Relaxed structures: TaNb5N6

A uniaxial stress strained TaNb5N6 along [001]. Positive strain is tensile. Indices refer to the conventional cell of the ordered crystal (Imm2). On the hexagonal axes of the simpler crystal in which Nb and Ta aren't told apart, [001] is of the type <10-10>. The atoms and the rest of the lattice relaxed, so that the only stress is the imposed one.

TaNb5N6 (Imm2), relaxed in PBEsol (VASP):
{"group": "Imm2", "cell": {"a": 2.933, "b": 17.153, "c": 5.079}, "sites": [["N", "4d", 0, 0.083, 0.3314], ["N", "4d", 0, 0.2501, 0.3334], ["N", "4d", 0, 0.4167, 0.3353], ["Nb", "2a", 0, 0, 0.6674], ["Nb", "4d", 0, 0.1665, 0.6667], ["Nb", "4d", 0, 0.3331, 0.6667], ["Ta", "2b", 0, 0.5, 0.6658]]}

TaNb5N6 (Imm2), -1% uniaxial strain along [001], relaxed in r2SCAN (VASP):
{"group": "Imm2", "cell": {"a": 2.96, "b": 17.292, "c": 5.06}, "sites": [["N", "4d", 0, 0.0829, 0.3309], ["N", "4d", 0, 0.2501, 0.3331], ["N", "4d", 0, 0.4168, 0.3353], ["Nb", "2a", 0, 0, 0.6676], ["Nb", "4d", 0, 0.1665, 0.667], ["Nb", "4d", 0, 0.3331, 0.6669], ["Ta", "2b", 0, 0.5, 0.666]]}

TaNb5N6 (Imm2), -1% uniaxial strain along [001], relaxed in PBEsol (VASP):
{"group": "Imm2", "cell": {"a": 2.943, "b": 17.172, "c": 5.028}, "sites": [["N", "4d", 0, 0.0831, 0.3311], ["N", "4d", 0, 0.2501, 0.333], ["N", "4d", 0, 0.4167, 0.3348], ["Nb", "2a", 0, 0, 0.6676], ["Nb", "4d", 0, 0.1665, 0.6671], ["Nb", "4d", 0, 0.3331, 0.6671], ["Ta", "2b", 0, 0.5, 0.6663]]}

TaNb5N6 (Imm2), -2% uniaxial strain along [001], relaxed in r2SCAN (VASP):
{"group": "Imm2", "cell": {"a": 2.971, "b": 17.31, "c": 5.009}, "sites": [["N", "4d", 0, 0.0829, 0.3307], ["N", "4d", 0, 0.2501, 0.3328], ["N", "4d", 0, 0.4168, 0.3349], ["Nb", "2a", 0, 0, 0.6678], ["Nb", "4d", 0, 0.1665, 0.6673], ["Nb", "4d", 0, 0.3331, 0.6672], ["Ta", "2b", 0, 0.5, 0.6664]]}

TaNb5N6 (Imm2), -2% uniaxial strain along [001], relaxed in PBEsol (VASP):
{"group": "Imm2", "cell": {"a": 2.954, "b": 17.191, "c": 4.977}, "sites": [["N", "4d", 0, 0.0831, 0.3308], ["N", "4d", 0, 0.2501, 0.3326], ["N", "4d", 0, 0.4167, 0.3343], ["Nb", "2a", 0, 0, 0.668], ["Nb", "4d", 0, 0.1665, 0.6675], ["Nb", "4d", 0, 0.3331, 0.6675], ["Ta", "2b", 0, 0.5, 0.6667]]}

TaNb5N6 (Imm2), -3% uniaxial strain along [001], relaxed in r2SCAN (VASP):
{"group": "Imm2", "cell": {"a": 2.981, "b": 17.329, "c": 4.958}, "sites": [["N", "4d", 0, 0.0829, 0.3305], ["N", "4d", 0, 0.2501, 0.3325], ["N", "4d", 0, 0.4168, 0.3345], ["Nb", "2a", 0, 0, 0.668], ["Nb", "4d", 0, 0.1665, 0.6676], ["Nb", "4d", 0, 0.3331, 0.6676], ["Ta", "2b", 0, 0.5, 0.6667]]}

TaNb5N6 (Imm2), -3% uniaxial strain along [001], relaxed in PBEsol (VASP):
{"group": "Imm2", "cell": {"a": 2.964, "b": 17.212, "c": 4.927}, "sites": [["N", "4d", 0, 0.0831, 0.3305], ["N", "4d", 0, 0.2501, 0.3321], ["N", "4d", 0, 0.4167, 0.3338], ["Nb", "2a", 0, 0, 0.6683], ["Nb", "4d", 0, 0.1665, 0.6679], ["Nb", "4d", 0, 0.3331, 0.6679], ["Ta", "2b", 0, 0.5, 0.6672]]}

TaNb5N6 (Imm2), -3% uniaxial strain along [001], other dimensions held, relaxed in r2SCAN (VASP):
{"group": "Imm2", "cell": {"a": 2.951, "b": 17.272, "c": 4.958}, "sites": [["N", "4d", 0, 0.0829, 0.3306], ["N", "4d", 0, 0.2501, 0.3326], ["N", "4d", 0, 0.4168, 0.3346], ["Nb", "2a", 0, 0, 0.6679], ["Nb", "4d", 0, 0.1665, 0.6675], ["Nb", "4d", 0, 0.3331, 0.6675], ["Ta", "2b", 0, 0.5, 0.6666]]}

TaNb5N6 (Imm2), -3% uniaxial strain along [001], other dimensions held, relaxed in PBEsol (VASP):
{"group": "Imm2", "cell": {"a": 2.933, "b": 17.153, "c": 4.927}, "sites": [["N", "4d", 0, 0.0831, 0.3308], ["N", "4d", 0, 0.2501, 0.3324], ["N", "4d", 0, 0.4167, 0.3339], ["Nb", "2a", 0, 0, 0.6681], ["Nb", "4d", 0, 0.1665, 0.6677], ["Nb", "4d", 0, 0.3331, 0.6677], ["Ta", "2b", 0, 0.5, 0.667]]}
